Relaxed structures: GdInN2

One point defect at a time was put into GdInN2: N vacancy; In vacancy; Gd-on-In antisite. The perfect cell has 28 atoms. Its lattice was held, and the atoms relaxed.

A neutral N vacancy in GdInN2 (R-3m), 28-atom cell, spin-polarized, relaxed in PBE (VASP):
{"group": "R3", "cell": {"a": 9.215, "c": 16.261}, "sites": [["Gd", "3a", 0, 0, 0.1435], ["Gd", "9b", 0.0435, 0.2371, 0.809], ["Gd", "9b", 0.1356, 0.715, 0.1444], ["In", "3a", 0, 0, 0.6422], ["In", "9b", 0.048, 0.2366, 0.3108], ["In", "9b", 0.1452, 0.7152, 0.6434], ["N", "3a", 0, 0, 0.8942], ["N", "9b", 0.0445, 0.2358, 0.5604], ["N", "9b", 0.049, 0.2356, 0.059], ["N", "9b", 0.1378, 0.7135, 0.8903], ["N", "9b", 0.1404, 0.7081, 0.3921]]}

A neutral In vacancy in GdInN2 (R-3m), 28-atom cell, spin-polarized, relaxed in PBE (VASP):
{"group": "R-3", "cell": {"a": 9.215, "c": 16.261}, "sites": [["Gd", "3a", 0, 0, 0], ["Gd", "18f", 0.0507, 0.2339, 0.6593], ["In", "18f", 0.0466, 0.2393, 0.1678], ["N", "6c", 0, 0, 0.2514], ["N", "18f", 0.0449, 0.2361, 0.9148], ["N", "18f", 0.0529, 0.2587, 0.4127]]}

A neutral Gd-on-In antisite in GdInN2 (R-3m), 28-atom cell, spin-polarized, relaxed in PBE (VASP):
{"group": "R-3", "cell": {"a": 9.215, "c": 16.261}, "sites": [["Gd", "3a", 0, 0, 0], ["Gd", "3b", 0, 0, 0.5], ["Gd", "18f", 0.0483, 0.2393, 0.6701], ["In", "18f", 0.0496, 0.2396, 0.1665], ["N", "6c", 0, 0, 0.2474], ["N", "18f", 0.0456, 0.237, 0.9148], ["N", "18f", 0.0484, 0.2375, 0.4151]]}
